Relaxed structures: Al2AsSb

In Al2AsSb, every Sb atom was replaced by P or Bi. Each began in the structure of Al2AsSb, and the atoms and the lattice relaxed within its symmetry.

Al2AsSb (P3m1), relaxed in PBE+D3 (GPAW):
{"group": "P3m1", "cell": {"a": 4.189, "c": 13.822}, "sites": [["Al", "1b", "1/3", "2/3", 0.516], ["Al", "1b", "1/3", "2/3", 0.9855], ["Al", "1c", "2/3", "1/3", 0.2508], ["Al", "1c", "2/3", "1/3", 0.7508], ["As", "1b", "1/3", "2/3", 0.6957], ["As", "1c", "2/3", "1/3", 0.9307], ["Sb", "1b", "1/3", "2/3", 0.1789], ["Sb", "1c", "2/3", "1/3", 0.4436]]}

Al2AsP (P3m1), relaxed in LDA (VASP):
{"group": "P3m1", "cell": {"a": 3.911, "c": 12.856}, "sites": [["Al", "1b", "1/3", "2/3", 0.0076], ["Al", "1b", "1/3", "2/3", 0.4931], ["Al", "1c", "2/3", "1/3", 0.2504], ["Al", "1c", "2/3", "1/3", 0.7504], ["As", "1b", "1/3", "2/3", 0.6836], ["As", "1c", "2/3", "1/3", 0.9406], ["P", "1b", "1/3", "2/3", 0.1916], ["P", "1c", "2/3", "1/3", 0.4347]]}

Al2AsP (P3m1), relaxed in PBE+D3 (GPAW):
{"group": "P3m1", "cell": {"a": 3.944, "c": 12.978}, "sites": [["Al", "1b", "1/3", "2/3", 0.0081], ["Al", "1b", "1/3", "2/3", 0.4928], ["Al", "1c", "2/3", "1/3", 0.2505], ["Al", "1c", "2/3", "1/3", 0.7504], ["As", "1b", "1/3", "2/3", 0.6834], ["As", "1c", "2/3", "1/3", 0.9407], ["P", "1b", "1/3", "2/3", 0.1917], ["P", "1c", "2/3", "1/3", 0.4344]]}

Al2AsBi (P3m1), relaxed in LDA (VASP):
{"group": "P3m1", "cell": {"a": 4.206, "c": 13.9}, "sites": [["Al", "1b", "1/3", "2/3", 0.5229], ["Al", "1b", "1/3", "2/3", 0.9787], ["Al", "1c", "2/3", "1/3", 0.2511], ["Al", "1c", "2/3", "1/3", 0.7509], ["As", "1b", "1/3", "2/3", 0.6995], ["As", "1c", "2/3", "1/3", 0.9285], ["Bi", "1b", "1/3", "2/3", 0.1748], ["Bi", "1c", "2/3", "1/3", 0.4456]]}

Al2AsBi (P3m1), relaxed in PBE+D3 (GPAW):
{"group": "P3m1", "cell": {"a": 4.254, "c": 14.068}, "sites": [["Al", "1b", "1/3", "2/3", 0.5227], ["Al", "1b", "1/3", "2/3", 0.9791], ["Al", "1c", "2/3", "1/3", 0.2512], ["Al", "1c", "2/3", "1/3", 0.7509], ["As", "1b", "1/3", "2/3", 0.6991], ["As", "1c", "2/3", "1/3", 0.9283], ["Bi", "1b", "1/3", "2/3", 0.175], ["Bi", "1c", "2/3", "1/3", 0.4457]]}

Al2AsBi (P3m1), relaxed in r2SCAN (GPAW):
{"group": "P3m1", "cell": {"a": 4.24, "c": 14.023}, "sites": [["Al", "1b", "1/3", "2/3", 0.5217], ["Al", "1b", "1/3", "2/3", 0.9802], ["Al", "1c", "2/3", "1/3", 0.251], ["Al", "1c", "2/3", "1/3", 0.7511], ["As", "1b", "1/3", "2/3", 0.6983], ["As", "1c", "2/3", "1/3", 0.9281], ["Bi", "1b", "1/3", "2/3", 0.1758], ["Bi", "1c", "2/3", "1/3", 0.4458]]}

Al2AsBi (P3m1), held on the lattice of Al2AsSb, relaxed in LDA (VASP):
{"group": "P3m1", "cell": {"a": 4.151, "c": 13.691}, "sites": [["Al", "1b", "1/3", "2/3", 0.5229], ["Al", "1b", "1/3", "2/3", 0.9785], ["Al", "1c", "2/3", "1/3", 0.251], ["Al", "1c", "2/3", "1/3", 0.7509], ["As", "1b", "1/3", "2/3", 0.7001], ["As", "1c", "2/3", "1/3", 0.929], ["Bi", "1b", "1/3", "2/3", 0.1742], ["Bi", "1c", "2/3", "1/3", 0.4454]]}

Al2AsBi (P3m1), held on the lattice of Al2AsSb, relaxed in PBE+D3 (GPAW):
{"group": "P3m1", "cell": {"a": 4.189, "c": 13.822}, "sites": [["Al", "1b", "1/3", "2/3", 0.5228], ["Al", "1b", "1/3", "2/3", 0.9787], ["Al", "1c", "2/3", "1/3", 0.2511], ["Al", "1c", "2/3", "1/3", 0.7509], ["As", "1b", "1/3", "2/3", 0.6998], ["As", "1c", "2/3", "1/3", 0.9289], ["Bi", "1b", "1/3", "2/3", 0.1744], ["Bi", "1c", "2/3", "1/3", 0.4454]]}
